Relaxed structures: TiCoIrAl

Biaxial strain was applied to TiCoIrAl in the (010) plane. Positive strain is tensile. Indices refer to the conventional cell of the ordered crystal (Pmmm). On the tetragonal axes of the simpler crystal in which Al and Ti aren't told apart, (010) is of the type {100}. The atoms and the rest of the lattice relaxed, so that the only stress is the imposed one.

TiCoIrAl (Pmmm), -2% biaxial strain in the (010) plane, relaxed in PBE (VASP):
{"group": "Pmmm", "cell": {"a": 3.233, "b": 3.995, "c": 4.111}, "sites": [["Al", "1g", 0, 0.5, 0.5], ["Co", "1d", 0.5, 0, 0.5], ["Ir", "1f", 0.5, 0.5, 0], ["Ti", "1a", 0, 0, 0]]}

TiCoIrAl (Pmmm), -1% biaxial strain in the (010) plane, relaxed in PBE (VASP):
{"group": "Pmmm", "cell": {"a": 3.266, "b": 4.036, "c": 4.073}, "sites": [["Al", "1g", 0, 0.5, 0.5], ["Co", "1d", 0.5, 0, 0.5], ["Ir", "1f", 0.5, 0.5, 0], ["Ti", "1a", 0, 0, 0]]}

TiCoIrAl (Pmmm), +1% biaxial strain in the (010) plane, relaxed in PBE (VASP):
{"group": "Pmmm", "cell": {"a": 3.332, "b": 3.998, "c": 4.117}, "sites": [["Al", "1g", 0, 0.5, 0.5], ["Co", "1f", 0.5, 0.5, 0], ["Ir", "1d", 0.5, 0, 0.5], ["Ti", "1a", 0, 0, 0]]}

TiCoIrAl (Pmmm), +2% biaxial strain in the (010) plane, relaxed in PBE (VASP):
{"group": "Pmmm", "cell": {"a": 3.365, "b": 3.96, "c": 4.158}, "sites": [["Al", "1g", 0, 0.5, 0.5], ["Co", "1f", 0.5, 0.5, 0], ["Ir", "1d", 0.5, 0, 0.5], ["Ti", "1a", 0, 0, 0]]}

TiCoIrAl (Pmmm), +2% biaxial strain in the (010) plane, other dimensions held, relaxed in PBE (VASP):
{"group": "Pmmm", "cell": {"a": 3.365, "b": 4.035, "c": 4.158}, "sites": [["Al", "1g", 0, 0.5, 0.5], ["Co", "1f", 0.5, 0.5, 0], ["Ir", "1d", 0.5, 0, 0.5], ["Ti", "1a", 0, 0, 0]]}
